Relaxed structures: SnSiO4

In SnSiO4, every Sn atom was replaced by C, Ti, Zr or Hf. Each began in the structure of SnSiO4, and the atoms and the lattice relaxed within its symmetry.

ZrSiO4 (F222), relaxed in PBE (VASP):
{"group": "F222", "cell": {"a": 5.133, "b": 10.765, "c": 16.727}, "sites": [["O", "8f", 0, 0.1804, 0], ["O", "8i", 0.25, 0.0412, 0.75], ["O", "16k", 0.0833, 0.1185, 0.36], ["Si", "8g", 0, 0, 0.305], ["Zr", "8h", 0.25, 0.25, 0.0761]]}

HfSiO4 (F222), relaxed in PBE (VASP):
{"group": "F222", "cell": {"a": 5.123, "b": 10.696, "c": 16.585}, "sites": [["Hf", "8g", 0, 0, 0.3254], ["O", "8f", 0, 0.2077, 0], ["O", "8i", 0.25, 0.0697, 0.25], ["O", "16k", 0.1646, 0.1311, 0.6108], ["Si", "8h", 0.25, 0.25, 0.5554]]}

TiSiO4 (F222), held on the lattice of SnSiO4, relaxed in PBE (VASP):
{"group": "F222", "cell": {"a": 5.179, "b": 10.167, "c": 16.213}, "sites": [["O", "8f", 0, 0.2056, 0], ["O", "8i", 0.25, 0.0608, 0.25], ["O", "16k", 0.1513, 0.1275, 0.6155], ["Si", "8h", 0.25, 0.25, 0.5569], ["Ti", "8g", 0, 0, 0.3204]]}
